Relaxed structures: VWSi4

Films of VWSi4 with (010) faces were cut to different thicknesses. Each has the bulk's composition, and bare surfaces. Indices refer to the conventional cell of the ordered crystal (Cmmm). On the tetragonal axes of the simpler crystal in which V and W aren't told apart, (010) is of the type {001}. The in-plane lattice was held at the bulk's, and all atoms relaxed.

VWSi4 (Cmmm), relaxed in PBEsol (GPAW):
{"group": "Cmmm", "cell": {"a": 4.484, "b": 7.803, "c": 4.478}, "sites": [["Si", "4i", 0, 0.3366, 0], ["Si", "4j", 0, 0.1678, 0.5], ["V", "2c", 0, 0.5, 0.5], ["W", "2a", 0, 0, 0]]}

The (010) surface of VWSi4 (Cmmm), 3.9 Å film, relaxed in PBEsol (GPAW):
6
Lattice="4.4779 0 0 0 4.4843 0 0 0 15.6151" pbc="T T F"
Si 0 0 6.59
Si 2.239 2.242 6.59
V 2.239 0 7.808
W 0 2.242 7.808
Si 0 0 9.025
Si 2.239 2.242 9.025

The (010) surface of VWSi4 (Cmmm), 7.8 Å film, relaxed in PBEsol (GPAW):
12
Lattice="4.4779 0 0 0 4.4843 0 0 0 19.5106" pbc="T T F"
Si 0 0 6.616
Si 2.239 2.242 6.639
V 2.239 0 7.769
W 0 2.242 7.864
Si 0 0 9.101
Si 2.239 2.242 9.142
Si 2.239 0 10.369
Si 0 2.242 10.409
W 0 0 11.647
V 2.239 2.242 11.742
Si 2.239 0 12.872
Si 0 2.242 12.895

The (010) surface of VWSi4 (Cmmm), 11.7 Å film, relaxed in PBEsol (GPAW):
18
Lattice="4.4779 0 0 0 4.4843 0 0 0 23.4061" pbc="T T F"
Si 0 0 6.601
Si 2.239 2.242 6.647
V 2.239 0 7.767
W 0 2.242 7.858
Si 0 0 9.088
Si 2.239 2.242 9.142
Si 2.239 0 10.403
Si 0 2.242 10.428
W 0 0 11.703
V 2.239 2.242 11.703
Si 2.239 0 13.003
Si 0 2.242 12.979
Si 0 0 14.318
Si 2.239 2.242 14.264
W 0 2.242 15.548
V 2.239 0 15.639
Si 0 0 16.805
Si 2.239 2.242 16.759

The (010) surface of VWSi4 (Cmmm), 15.6 Å film, relaxed in PBEsol (GPAW):
24
Lattice="4.4779 0 0 0 4.4843 0 0 0 27.3017" pbc="T T F"
Si 0 0 6.602
Si 2.239 2.242 6.648
V 2.239 0 7.762
W 0 2.242 7.854
Si 0 0 9.088
Si 2.239 2.242 9.144
Si 2.239 0 10.402
Si 0 2.242 10.425
W 0 0 11.699
V 2.239 2.242 11.698
Si 2.239 0 13.005
Si 0 2.242 12.97
Si 0 0 14.332
Si 2.239 2.242 14.297
V 2.239 0 15.604
W 0 2.242 15.603
Si 0 0 16.876
Si 2.239 2.242 16.899
Si 2.239 0 18.158
Si 0 2.242 18.213
W 0 0 19.448
V 2.239 2.242 19.539
Si 2.239 0 20.653
Si 0 2.242 20.7
